Relaxed structures: Cu2Ga2STe3

Shear strain was applied to Cu2Ga2STe3 between [100] and [010]. The strain is the decrease of the right angle between them, in hundredths of a radian. Indices refer to the conventional cell of the ordered crystal (C2). On the tetragonal axes of the simpler crystal in which Ga and Cu aren't told apart, [010] is of the type <100> and [100] is of the type <101>. Only the atoms relaxed in the strained cells.

Cu2Ga2STe3 (C2), relaxed in BLYP+U (VASP):
{"group": "C2", "cell": {"a": 13.391, "b": 6.098, "c": 6.068, "beta": 116.11}, "sites": [["Cu", "4c", 0.1141, 0.9992, 0.8369], ["Ga", "4c", 0.1196, 0.4561, 0.3859], ["S", "2b", 0, 0.229, 0.5], ["Te", "2a", 0, 0.7263, 0], ["Te", "4c", 0.2496, 0.7217, 0.7621]]}

Cu2Ga2STe3 (C2), relaxed in r2SCAN+SOC (our DFT code):
{"group": "C2", "cell": {"a": 12.95, "b": 5.866, "c": 5.85, "beta": 116.19}, "sites": [["Cu", "4c", 0.1132, 0.9999, 0.8361], ["Ga", "4c", 0.1193, 0.4548, 0.3871], ["S", "2b", 0, 0.2248, 0.5], ["Te", "2a", 0, 0.7303, 0], ["Te", "4c", 0.2497, 0.7225, 0.765]]}

Cu2Ga2STe3 (C2), relaxed in MS1 (VASP):
{"group": "C2", "cell": {"a": 12.942, "b": 5.854, "c": 5.83, "beta": 116.07}, "sites": [["Cu", "4c", 0.1154, 0.9987, 0.8394], ["Ga", "4c", 0.12, 0.4547, 0.3851], ["S", "2b", 0, 0.2239, 0.5], ["Te", "2a", 0, 0.7356, 0], ["Te", "4c", 0.2492, 0.7216, 0.7686]]}

Cu2Ga2STe3 (C2), relaxed in r2SCANh (our DFT code):
{"group": "C2", "cell": {"a": 12.91, "b": 5.869, "c": 5.846, "beta": 116.17}, "sites": [["Cu", "4c", 0.1133, 0.9995, 0.8363], ["Ga", "4c", 0.1194, 0.4553, 0.3869], ["S", "2b", 0, 0.2283, 0.5], ["Te", "2a", 0, 0.7275, 0], ["Te", "4c", 0.2498, 0.722, 0.7629]]}

Cu2Ga2STe3 (C2), +1.8% shear strain between [100] and [010], relaxed in HSE06 (our DFT code):
8
Lattice="6.4469 -2.8963 -0.0104 6.4996 3.0139 -0.0105 -2.5771 -0.0233 5.2814" pbc="T T T"
Cu 11.05 0.096 0.853
Te 2.643 1.333 1.25
Ga 7.016 -0.196 2.032
S 5.179 -1.542 2.626
Ga 3.337 -0.231 3.235
Te 7.764 1.379 3.998
Cu -0.695 -0.008 4.423
Te 3.912 1.364 5.266

Cu2Ga2STe3 (C2), +1.8% shear strain between [100] and [010], relaxed in PBEsol (our DFT code):
8
Lattice="6.41 -2.8498 0.0007 6.4623 2.9656 0.0007 -2.5534 -0.023 5.2108" pbc="T T T"
Cu 10.991 0.098 0.869
Te 2.652 1.317 1.198
Ga 6.978 -0.202 2.02
S 5.151 -1.575 2.601
Ga 3.323 -0.234 3.199
Te 7.706 1.36 4.001
Cu -0.687 -0.003 4.359
Te 3.901 1.397 5.206

Cu2Ga2STe3 (C2), +1.8% shear strain between [100] and [010], relaxed in r2SCAN (our DFT code):
8
Lattice="6.4464 -2.8746 -0.007 6.4991 2.9914 -0.0071 -2.5742 -0.0232 5.2512" pbc="T T T"
Cu 11.051 0.097 0.857
Te 2.654 1.329 1.225
Ga 7.014 -0.201 2.026
S 5.178 -1.565 2.614
Ga 3.34 -0.234 3.218
Te 7.755 1.373 4.001
Cu -0.693 -0.006 4.395
Te 3.916 1.386 5.239

Cu2Ga2STe3 (C2), +1.8% shear strain between [100] and [010], relaxed in r2SCAN+SOC (our DFT code):
8
Lattice="6.4491 -2.8745 -0.0067 6.5018 2.9913 -0.0068 -2.575 -0.0232 5.2524" pbc="T T T"
Cu 11.056 0.098 0.857
Te 2.656 1.33 1.224
Ga 7.015 -0.202 2.028
S 5.18 -1.567 2.615
Ga 3.343 -0.234 3.218
Te 7.759 1.373 4.002
Cu -0.694 -0.006 4.397
Te 3.918 1.386 5.241

Cu2Ga2STe3 (C2), +1.8% shear strain between [100] and [010], relaxed in r2SCANh (our DFT code):
8
Lattice="6.4292 -2.8759 -0.0092 6.4817 2.9928 -0.0092 -2.569 -0.0232 5.2495" pbc="T T T"
Cu 11.02 0.096 0.851
Te 2.641 1.327 1.234
Ga 6.995 -0.198 2.022
S 5.164 -1.548 2.611
Ga 3.33 -0.232 3.215
Te 7.739 1.372 3.985
Cu -0.693 -0.008 4.395
Te 3.903 1.37 5.235

Cu2Ga2STe3 (C2), +3.6% shear strain between [100] and [010], relaxed in HSE06 (our DFT code):
8
Lattice="6.4206 -2.8374 -0.0104 6.5259 3.0728 -0.0106 -2.5771 -0.0467 5.2814" pbc="T T T"
Cu 11.042 0.197 0.86
Te 2.663 1.357 1.245
Ga 7.007 -0.131 2.035
S 5.173 -1.495 2.622
Ga 3.329 -0.202 3.238
Te 7.783 1.448 3.992
Cu -0.703 -0.013 4.431
Te 3.927 1.399 5.26

Cu2Ga2STe3 (C2), +3.6% shear strain between [100] and [010], relaxed in PBEsol (our DFT code):
8
Lattice="6.3838 -2.7919 0.0007 6.4885 3.0235 0.0007 -2.5534 -0.0459 5.2108" pbc="T T T"
Cu 10.983 0.196 0.876
Te 2.672 1.343 1.192
Ga 6.969 -0.139 2.024
S 5.142 -1.529 2.597
Ga 3.314 -0.204 3.202
Te 7.725 1.427 3.995
Cu -0.695 -0.007 4.367
Te 3.92 1.432 5.201

Cu2Ga2STe3 (C2), +3.6% shear strain between [100] and [010], relaxed in r2SCAN (our DFT code):
8
Lattice="6.4201 -2.8162 -0.007 6.5254 3.0498 -0.0071 -2.5742 -0.0463 5.2512" pbc="T T T"
Cu 11.044 0.195 0.864
Te 2.673 1.353 1.219
Ga 7.005 -0.137 2.029
S 5.17 -1.518 2.609
Ga 3.332 -0.204 3.221
Te 7.774 1.441 3.995
Cu -0.7 -0.01 4.402
Te 3.934 1.421 5.234

Cu2Ga2STe3 (C2), +3.6% shear strain between [100] and [010], relaxed in r2SCAN+SOC (our DFT code):
8
Lattice="6.4228 -2.8161 -0.0067 6.5282 3.0497 -0.0068 -2.575 -0.0463 5.2524" pbc="T T T"
Cu 11.049 0.197 0.864
Te 2.675 1.354 1.219
Ga 7.007 -0.139 2.031
S 5.171 -1.521 2.611
Ga 3.335 -0.204 3.221
Te 7.778 1.442 3.995
Cu -0.701 -0.01 4.404
Te 3.936 1.421 5.237

Cu2Ga2STe3 (C2), +3.6% shear strain between [100] and [010], relaxed in r2SCANh (our DFT code):
8
Lattice="6.4029 -2.8175 -0.0091 6.508 3.0512 -0.0093 -2.569 -0.0464 5.2495" pbc="T T T"
Cu 11.012 0.195 0.858
Te 2.66 1.351 1.228
Ga 6.986 -0.134 2.025
S 5.158 -1.501 2.607
Ga 3.322 -0.203 3.218
Te 7.758 1.441 3.979
Cu -0.7 -0.013 4.404
Te 3.919 1.405 5.23

Cu2Ga2STe3 (C2), +5.4% shear strain between [100] and [010], relaxed in HSE06 (our DFT code):
8
Lattice="6.3942 -2.7786 -0.0104 6.5523 3.1316 -0.0106 -2.5771 -0.07 5.2814" pbc="T T T"
Cu 11.034 0.297 0.868
Te 2.682 1.381 1.239
Ga 7 -0.065 2.037
S 5.168 -1.447 2.617
Ga 3.32 -0.173 3.241
Te 7.802 1.518 3.986
Cu -0.711 -0.018 4.439
Te 3.942 1.433 5.255

Cu2Ga2STe3 (C2), +5.4% shear strain between [100] and [010], relaxed in PBEsol (our DFT code):
8
Lattice="6.3576 -2.734 0.0007 6.5147 3.0813 0.0007 -2.5534 -0.0689 5.2108" pbc="T T T"
Cu 10.976 0.293 0.884
Te 2.692 1.368 1.186
Ga 6.96 -0.076 2.027
S 5.134 -1.483 2.592
Ga 3.306 -0.173 3.206
Te 7.744 1.494 3.989
Cu -0.702 -0.011 4.374
Te 3.939 1.467 5.196

Cu2Ga2STe3 (C2), +5.4% shear strain between [100] and [010], relaxed in r2SCAN (our DFT code):
8
Lattice="6.3938 -2.7578 -0.007 6.5518 3.1082 -0.0071 -2.5742 -0.0695 5.2512" pbc="T T T"
Cu 11.035 0.292 0.872
Te 2.692 1.377 1.213
Ga 6.997 -0.071 2.032
S 5.162 -1.471 2.604
Ga 3.323 -0.174 3.225
Te 7.794 1.509 3.989
Cu -0.707 -0.014 4.409
Te 3.951 1.456 5.229

Cu2Ga2STe3 (C2), +5.4% shear strain between [100] and [010], relaxed in BLYP+U (VASP):
8
Lattice="6.6137 -2.8668 -0.008 6.7771 3.231 -0.0082 -2.6634 -0.0723 5.4519" pbc="T T T"
Cu 11.417 0.297 0.891
Te 2.772 1.424 1.281
Ga 7.244 -0.065 2.102
S 5.334 -1.506 2.706
Ga 3.431 -0.178 3.353
Te 8.059 1.567 4.13
Cu -0.708 -0.008 4.574
Te 4.078 1.488 5.432

Cu2Ga2STe3 (C2), +5.4% shear strain between [100] and [010], relaxed in r2SCAN+SOC (our DFT code):
8
Lattice="6.3964 -2.7577 -0.0067 6.5545 3.1081 -0.0068 -2.575 -0.0695 5.2524" pbc="T T T"
Cu 11.04 0.294 0.872
Te 2.694 1.377 1.213
Ga 6.999 -0.073 2.034
S 5.164 -1.473 2.606
Ga 3.326 -0.175 3.225
Te 7.797 1.51 3.99
Cu -0.708 -0.014 4.411
Te 3.953 1.457 5.231

Cu2Ga2STe3 (C2), +5.4% shear strain between [100] and [010], relaxed in MS1 (VASP):
8
Lattice="6.3984 -2.7528 0.0012 6.5565 3.1025 0.0013 -2.5693 -0.0694 5.2335" pbc="T T T"
Cu 11.04 0.272 0.844
Te 2.703 1.386 1.19
Ga 7.01 -0.065 2.051
S 5.168 -1.487 2.603
Ga 3.332 -0.164 3.211
Te 7.797 1.521 4.008
Cu -0.705 -0.037 4.433
Te 3.963 1.472 5.221

Cu2Ga2STe3 (C2), +5.4% shear strain between [100] and [010], relaxed in r2SCANh (our DFT code):
8
Lattice="6.3766 -2.7591 -0.0091 6.5342 3.1096 -0.0093 -2.569 -0.0695 5.2495" pbc="T T T"
Cu 11.004 0.294 0.866
Te 2.679 1.375 1.223
Ga 6.978 -0.069 2.028
S 5.152 -1.454 2.602
Ga 3.314 -0.174 3.222
Te 7.777 1.51 3.973
Cu -0.708 -0.016 4.411
Te 3.936 1.44 5.225
